Relaxed structures: InGa

One point defect at a time was put into InGa: In vacancy; Ga vacancy; In-on-Ga antisite. The perfect cell has 32 atoms. Its lattice was held, and the atoms relaxed.

A neutral In vacancy in InGa (Pm-3m), 32-atom cell, relaxed in PBEsol:
{"group": "F-43m", "cell": {"a": 14.115}, "sites": [["Ga", "16e", 0.0736, 0.0736, 0.5736], ["Ga", "16e", 0.1264, 0.1264, 0.3736], ["Ga", "16e", 0.1268, 0.1268, 0.8732], ["Ga", "16e", 0.1283, 0.1283, 0.1283], ["In", "4a", 0, 0, 0], ["In", "4c", 0.25, 0.25, 0.25], ["In", "4d", 0.25, 0.25, 0.75], ["In", "24f", 0, 0, 0.2411], ["In", "24g", 0.0126, 0.25, 0.75]]}

A neutral Ga vacancy in InGa (Pm-3m), 32-atom cell, relaxed in PBEsol:
{"group": "Fm-3m", "cell": {"a": 14.115}, "sites": [["Ga", "4b", 0, 0, 0.5], ["Ga", "8c", 0.25, 0.25, 0.25], ["Ga", "24d", 0, 0.25, 0.25], ["Ga", "24e", 0, 0, 0.2504], ["In", "32f", 0.1203, 0.1203, 0.1203], ["In", "32f", 0.1262, 0.1262, 0.3738]]}

A neutral In-on-Ga antisite in InGa (Pm-3m), 32-atom cell, relaxed in PBEsol:
{"group": "Fm-3m", "cell": {"a": 14.115}, "sites": [["Ga", "4b", 0, 0, 0.5], ["Ga", "8c", 0.25, 0.25, 0.25], ["Ga", "24d", 0, 0.25, 0.25], ["Ga", "24e", 0, 0, 0.247], ["In", "4a", 0, 0, 0], ["In", "32f", 0.1241, 0.1241, 0.3759], ["In", "32f", 0.1289, 0.1289, 0.1289]]}
